Relaxed structures: Ga3AlAs3Sb

One point defect at a time was put into Ga3AlAs3Sb: Al vacancy (next to 1 As and 3 Sb); Sb-on-As antisite (site 2 of 6); Sb vacancy (next to 3 Al and 1 Ga). The perfect cell has 48 atoms. Its lattice was held, and the atoms relaxed.

Ga3AlAs3Sb (R3m), relaxed in r2SCAN:
{"group": "R3m", "cell": {"a": 4.097, "c": 80.276}, "sites": [["Al", "3a", 0, 0, 0.2539], ["Al", "3a", 0, 0, 0.6276], ["As", "3a", 0, 0, 0.032], ["As", "3a", 0, 0, 0.1531], ["As", "3a", 0, 0, 0.2845], ["As", "3a", 0, 0, 0.4057], ["As", "3a", 0, 0, 0.6582], ["As", "3a", 0, 0, 0.7794], ["Ga", "3a", 0, 0, 0.0014], ["Ga", "3a", 0, 0, 0.1225], ["Ga", "3a", 0, 0, 0.3751], ["Ga", "3a", 0, 0, 0.4963], ["Ga", "3a", 0, 0, 0.7488], ["Ga", "3a", 0, 0, 0.875], ["Sb", "3a", 0, 0, 0.5292], ["Sb", "3a", 0, 0, 0.9077]]}

Ga3AlAs3Sb (R3m), relaxed in PBEsol:
{"group": "R3m", "cell": {"a": 4.091, "c": 80.14}, "sites": [["Al", "3a", 0, 0, 0.2541], ["Al", "3a", 0, 0, 0.6277], ["As", "3a", 0, 0, 0.032], ["As", "3a", 0, 0, 0.153], ["As", "3a", 0, 0, 0.2847], ["As", "3a", 0, 0, 0.4057], ["As", "3a", 0, 0, 0.6584], ["As", "3a", 0, 0, 0.7793], ["Ga", "3a", 0, 0, 0.0015], ["Ga", "3a", 0, 0, 0.1223], ["Ga", "3a", 0, 0, 0.3751], ["Ga", "3a", 0, 0, 0.496], ["Ga", "3a", 0, 0, 0.7487], ["Ga", "3a", 0, 0, 0.875], ["Sb", "3a", 0, 0, 0.529], ["Sb", "3a", 0, 0, 0.9076]]}

A neutral Al vacancy (next to 1 As and 3 Sb) in Ga3AlAs3Sb (R3m), 48-atom cell, relaxed in r2SCAN:
47
Lattice="0 7.0967 0 6.1459 3.5483 0 -2.0486 -1.1828 -26.7585" pbc="T T T"
Ga -0.001 2.363 -26.701
Ga 4.091 2.362 -26.7
Ga 2.046 5.915 -26.701
As -0.002 2.365 -24.226
As 4.095 2.364 -24.225
As 2.047 5.912 -24.226
Ga 2.046 1.181 -23.442
Ga -0.002 4.73 -23.442
Ga 4.095 4.73 -23.442
As 2.047 1.182 -20.969
As 0 4.73 -20.969
As 4.096 4.731 -20.969
Ga -0.002 -0.001 -20.183
Ga 2.049 3.547 -20.183
Ga 4.097 7.097 -20.183
As -0.001 -0.001 -17.712
As 2.05 3.548 -17.712
As 4.097 7.098 -17.712
Ga 0 2.366 -16.928
Ga 4.098 2.366 -16.915
Ga 2.049 5.914 -16.928
As 0.002 2.366 -14.459
As 2.05 5.915 -14.459
As 4.099 2.367 -14.44
Ga 2.043 1.179 -13.656
Ga 0.01 4.727 -13.656
Ga 4.099 4.742 -13.656
Sb 2.057 1.188 -10.994
Sb 0.003 4.735 -10.995
Sb 4.102 4.731 -10.995
Ga 0.002 0.001 -9.903
Ga 2.057 3.55 -9.901
Ga 4.103 7.103 -9.901
Sb -0.322 -0.186 -7.293
Sb 2.377 3.366 -7.288
Sb 4.103 7.472 -7.288
Al 0.005 2.365 -6.394
Al 2.051 5.918 -6.394
As 4.092 2.362 -4.084
As -0.003 2.363 -3.936
As 2.045 5.912 -3.936
Al 2.104 1.215 -3.209
Al 4.093 4.66 -3.212
Al -0.064 4.763 -3.212
As 2.045 1.181 -0.724
As -0.003 4.729 -0.726
As 4.094 4.729 -0.726

A neutral Al vacancy (next to 1 As and 3 Sb) in Ga3AlAs3Sb (R3m), 48-atom cell, relaxed in PBEsol:
47
Lattice="0 7.085 0 6.1358 3.5425 0 -2.0453 -1.1808 -26.7135" pbc="T T T"
Ga -0.003 2.36 -26.674
Ga 4.086 2.359 -26.673
Ga 2.042 5.903 -26.674
As -0.003 2.362 -24.198
As 4.09 2.361 -24.197
As 2.044 5.901 -24.198
Ga 2.043 1.179 -23.413
Ga -0.002 4.722 -23.41
Ga 4.088 4.723 -23.41
As 2.044 1.18 -20.939
As 0 4.723 -20.937
As 4.09 4.724 -20.937
Ga -0.002 -0.001 -20.147
Ga 2.046 3.541 -20.147
Ga 4.09 7.086 -20.147
As -0.001 -0.001 -17.676
As 2.047 3.541 -17.675
As 4.09 7.087 -17.675
Ga 0 2.362 -16.889
Ga 4.091 2.362 -16.874
Ga 2.045 5.904 -16.889
As 0.001 2.363 -14.42
As 4.092 2.363 -14.397
As 2.047 5.905 -14.42
Ga 2.037 1.176 -13.614
Ga 0.011 4.718 -13.613
Ga 4.092 4.735 -13.613
Sb 2.057 1.187 -10.955
Sb 0 4.729 -10.955
Sb 4.095 4.72 -10.955
Ga 0.005 0.003 -9.852
Ga 2.049 3.545 -9.85
Ga 4.095 7.087 -9.85
Sb -0.355 -0.205 -7.245
Sb 2.409 3.34 -7.241
Sb 4.097 7.501 -7.241
Al 0.006 2.362 -6.402
Al 2.049 5.909 -6.402
As 4.085 2.358 -4.181
As -0.004 2.359 -3.939
As 2.041 5.902 -3.939
Al 2.11 1.218 -3.232
Al 4.086 4.641 -3.236
Al -0.073 4.761 -3.236
As 2.046 1.181 -0.744
As -0.008 4.724 -0.746
As 4.087 4.716 -0.746

A neutral Sb-on-As antisite (site 2 of 6) in Ga3AlAs3Sb (R3m), 48-atom cell, relaxed in r2SCAN:
48
Lattice="0 7.0967 0 6.1459 3.5483 0 -2.0486 -1.1828 -26.7585" pbc="T T T"
Ga 0.013 2.373 -26.687
Ga 2.035 5.922 -26.687
Ga 4.097 9.447 -26.687
As 0.014 2.373 -24.239
As 2.035 5.922 -24.239
As 4.097 9.447 -24.239
Ga 4.097 4.731 -23.54
Ga 2.049 1.183 -23.425
Ga 0 4.731 -23.425
As 2.049 1.183 -20.953
As 0 4.731 -20.953
Sb 4.097 4.731 -20.945
Ga 1.947 3.49 -20.115
Ga 0.102 7.038 -20.115
Ga 4.097 7.214 -20.115
As 2.033 3.539 -17.666
As 0.016 7.088 -17.666
As 4.097 7.115 -17.666
Ga -0.005 2.363 -16.889
Ga 4.097 2.371 -16.889
Ga 2.054 5.911 -16.889
As -0.006 2.362 -14.437
As 4.098 2.373 -14.437
As 2.055 5.91 -14.437
Ga 2.049 1.183 -13.662
Ga 0 4.731 -13.662
Ga 4.098 4.731 -13.644
Sb 2.048 1.183 -11.023
Sb 0 4.731 -11.023
Sb 4.098 4.731 -11.01
Ga 2.047 3.547 -10.03
Ga 0.002 7.094 -10.03
Ga 4.097 7.1 -10.03
Sb 2.049 3.549 -7.412
Sb 0.001 7.095 -7.412
Sb 4.096 7.099 -7.412
Al -0.001 2.365 -6.392
Al 4.097 2.366 -6.384
Al 2.049 5.914 -6.384
As -0.001 2.365 -3.939
As 4.097 2.366 -3.93
As 2.049 5.914 -3.93
Al 2.046 1.184 -3.164
Al 0 4.728 -3.164
Al 4.1 4.733 -3.163
As 2.04 1.187 -0.712
As 0 4.722 -0.712
As 4.105 4.736 -0.711

A neutral Sb-on-As antisite (site 2 of 6) in Ga3AlAs3Sb (R3m), 48-atom cell, relaxed in PBEsol:
48
Lattice="0 7.085 0 6.1358 3.5425 0 -2.0453 -1.1808 -26.7135" pbc="T T T"
Ga 0.013 2.369 -26.638
Ga 2.031 5.912 -26.638
Ga 4.09 9.431 -26.638
As 0.014 2.37 -24.193
As 2.032 5.912 -24.193
As 4.091 9.431 -24.193
Ga 4.091 4.723 -23.502
Ga 2.045 1.181 -23.386
Ga 0 4.723 -23.386
As 2.045 1.181 -20.919
As 0 4.723 -20.919
Sb 4.091 4.723 -20.909
Ga 1.943 3.483 -20.084
Ga 0.102 7.026 -20.084
Ga 4.09 7.203 -20.084
As 2.03 3.534 -17.638
As 0.015 7.076 -17.638
As 4.09 7.102 -17.638
Ga -0.005 2.359 -16.868
Ga 4.091 2.368 -16.868
Ga 2.051 5.901 -16.868
As -0.006 2.358 -14.417
As 4.091 2.37 -14.417
As 2.052 5.901 -14.417
Ga 2.046 1.181 -13.655
Ga 0 4.723 -13.655
Ga 4.091 4.724 -13.634
Sb 2.045 1.181 -11.017
Sb 0 4.723 -11.017
Sb 4.091 4.724 -11.002
Ga 2.043 3.541 -10.013
Ga 0.003 7.082 -10.013
Ga 4.09 7.089 -10.013
Sb 2.046 3.543 -7.405
Sb 0.001 7.083 -7.405
Sb 4.089 7.087 -7.405
Al -0.001 2.361 -6.372
Al 4.091 2.363 -6.363
Al 2.046 5.904 -6.363
As -0.001 2.361 -3.925
As 4.09 2.362 -3.913
As 2.045 5.904 -3.913
Al 2.042 1.182 -3.149
Al 0 4.719 -3.149
Al 4.093 4.725 -3.148
As 2.036 1.186 -0.7
As 0 4.713 -0.7
As 4.099 4.728 -0.699

A neutral Sb vacancy (next to 3 Al and 1 Ga) in Ga3AlAs3Sb (R3m), 48-atom cell, relaxed in r2SCAN:
47
Lattice="0 7.0967 0 6.1459 3.5483 0 -2.0486 -1.1828 -26.7585" pbc="T T T"
Ga -0.003 2.364 -26.69
Ga 4.095 2.364 -26.69
Ga 2.045 5.912 -26.715
As -0.001 2.365 -24.224
As 4.096 2.365 -24.224
As 2.047 5.913 -24.24
Ga 0.001 4.731 -23.43
Ga 4.094 4.732 -23.431
Ga 2.048 8.277 -23.431
As 0.001 4.732 -20.96
As 4.096 4.733 -20.96
As 2.05 8.278 -20.96
Ga 0 0 -20.161
Ga 2.049 3.548 -20.161
Ga 4.098 7.097 -20.156
As 0.001 0.001 -17.691
As 2.05 3.549 -17.691
As 4.1 7.098 -17.684
Ga 0.005 2.364 -16.888
Ga 4.098 2.371 -16.888
Ga 2.048 5.913 -16.89
As 0.01 2.364 -14.415
As 4.101 2.375 -14.415
As 2.049 5.914 -14.417
Ga -0.01 4.726 -13.618
Ga 4.101 4.752 -13.61
Ga 2.068 8.273 -13.61
Sb -0.093 4.677 -10.948
Sb 4.106 4.861 -10.935
Sb 2.166 8.222 -10.935
Ga 2.056 3.554 -10.038
Ga 0.009 7.1 -10.038
Ga 4.118 7.109 -9.468
Sb 2.04 3.549 -7.394
Sb -0.004 7.089 -7.394
Al -0.409 2.588 -6.504
Al 2.436 6.138 -6.478
Al 4.086 8.997 -6.504
As -0.029 2.375 -4.03
As 2.062 5.922 -4.013
As 4.091 9.432 -4.03
Al -0.013 4.724 -3.219
Al 4.093 4.73 -3.22
Al 2.046 8.276 -3.22
As 2.035 1.188 -0.746
As 0.006 4.735 -0.746
As 4.095 4.716 -0.746

A neutral Sb vacancy (next to 3 Al and 1 Ga) in Ga3AlAs3Sb (R3m), 48-atom cell, relaxed in PBEsol:
47
Lattice="0 7.085 0 6.1358 3.5425 0 -2.0453 -1.1808 -26.7135" pbc="T T T"
Ga 0 2.362 -26.667
Ga 4.09 2.362 -26.667
Ga 2.045 5.904 -26.695
As 0 2.361 -24.196
As 4.09 2.362 -24.196
As 2.045 5.904 -24.214
Ga 0.001 4.724 -23.4
Ga 4.088 4.726 -23.399
Ga 2.046 8.263 -23.399
As 0 4.723 -20.923
As 4.089 4.726 -20.923
As 2.046 8.264 -20.923
Ga -0.001 0 -20.124
Ga 2.045 3.542 -20.124
Ga 4.091 7.085 -20.112
As 0 0 -17.649
As 2.045 3.542 -17.649
As 4.09 7.085 -17.633
Ga 0.006 2.358 -16.84
Ga 4.09 2.369 -16.84
Ga 2.039 5.9 -16.841
As 0.012 2.355 -14.361
As 4.091 2.376 -14.361
As 2.035 5.898 -14.362
Ga -0.023 4.71 -13.558
Ga 4.091 4.751 -13.557
Ga 2.07 8.252 -13.557
Sb -0.154 4.635 -10.883
Sb 4.09 4.903 -10.882
Sb 2.201 8.176 -10.882
Ga 0 0 -10.02
Ga 2.046 3.542 -10.02
Ga 4.092 7.086 -9.246
Sb 0 0 -7.388
Sb 2.045 3.542 -7.388
Al -0.44 2.616 -6.538
Al 2.485 6.158 -6.536
Al 4.091 8.938 -6.538
As -0.021 2.373 -4.065
As 2.065 5.915 -4.064
As 4.09 9.423 -4.065
Al -0.007 4.719 -3.252
Al 4.09 4.73 -3.253
Al 2.051 8.262 -3.253
As 2.034 1.188 -0.77
As 0.011 4.73 -0.769
As 4.091 4.71 -0.77
